Relaxed structures: In4GaP4As

Films of In4GaP4As with (100) faces were cut to different thicknesses. Each has the bulk's composition, and bare surfaces. Indices refer to the conventional cell of the ordered crystal (I-4m2). The in-plane lattice was held at the bulk's, and all atoms relaxed.

The (100) surface of In4GaP4As (I-4m2), 4.1 Å film, relaxed in PBEsol:
20
Lattice="4.12 0 0 0 29.2203 0 0 0 15.0595" pbc="T T F"
As 0 7.128 5.899
P 0 18.922 6.246
P 0 24.505 6.235
P 0 12.959 6.431
P 0 1.149 6.534
In 2.06 6.044 7.035
In 2.06 17.791 7.118
Ga 2.06 0.225 7.324
In 2.06 23.546 7.314
In 2.06 11.918 7.392
In 0 8.936 7.746
Ga 0 14.835 7.736
In 0 26.528 7.668
In 0 3.181 7.941
In 0 20.654 8.024
P 2.06 15.759 8.525
P 2.06 27.569 8.629
P 2.06 4.312 8.813
P 2.06 9.895 8.824
As 2.06 21.738 9.161

The (100) surface of In4GaP4As (I-4m2), 6.2 Å film, relaxed in PBEsol:
30
Lattice="4.12 0 0 0 29.2203 0 0 0 17.1191" pbc="T T F"
As 0 7.355 6.148
P 0 1.282 6.311
P 0 18.879 6.253
P 0 25.016 6.254
P 0 13.347 6.384
In 2.06 5.963 6.832
In 2.06 17.575 6.839
In 2.06 23.703 6.822
Ga 2.06 0.221 6.926
In 2.06 12.012 6.878
In 0 2.565 8.56
P 2.06 4.094 8.56
In 0 8.548 8.56
P 2.06 10.09 8.56
Ga 0 14.366 8.56
P 2.06 15.687 8.56
In 0 20.067 8.56
As 2.06 21.718 8.56
In 0 26.202 8.56
P 2.06 27.736 8.56
Ga 2.06 0.221 10.194
In 2.06 12.012 10.241
In 2.06 5.963 10.287
In 2.06 17.575 10.28
In 2.06 23.703 10.297
P 0 13.347 10.736
P 0 1.282 10.808
P 0 18.879 10.866
P 0 25.016 10.865
As 0 7.355 10.971

The (100) surface of In4GaP4As (I-4m2), 8.2 Å film, relaxed in PBEsol:
40
Lattice="4.12 0 0 0 29.2203 0 0 0 19.1786" pbc="T T F"
As 0 7.315 6.11
P 0 18.85 6.172
P 0 25.046 6.228
P 0 1.235 6.348
P 0 13.38 6.399
In 2.06 17.625 6.919
In 2.06 23.786 6.914
In 2.06 6.022 6.986
In 2.06 12.11 7.041
Ga 2.06 0.24 7.072
In 0 20.194 8.335
In 0 8.672 8.377
In 0 2.669 8.462
Ga 0 14.498 8.475
In 0 26.29 8.451
P 2.06 10.16 8.613
P 2.06 15.772 8.609
As 2.06 21.791 8.572
P 2.06 4.157 8.662
P 2.06 27.78 8.694
P 0 13.17 10.484
P 0 18.767 10.516
P 0 1.162 10.57
As 0 7.18 10.607
P 0 24.77 10.565
In 2.06 11.68 10.727
In 2.06 17.279 10.717
Ga 2.06 29.108 10.703
In 2.06 5.584 10.844
In 2.06 23.282 10.802
Ga 0 14.851 12.107
In 0 26.72 12.138
In 0 20.632 12.192
In 0 3.015 12.26
In 0 9.176 12.264
P 2.06 15.846 12.83
P 2.06 27.99 12.78
P 2.06 4.24 13.007
P 2.06 10.436 12.951
As 2.06 21.925 13.069
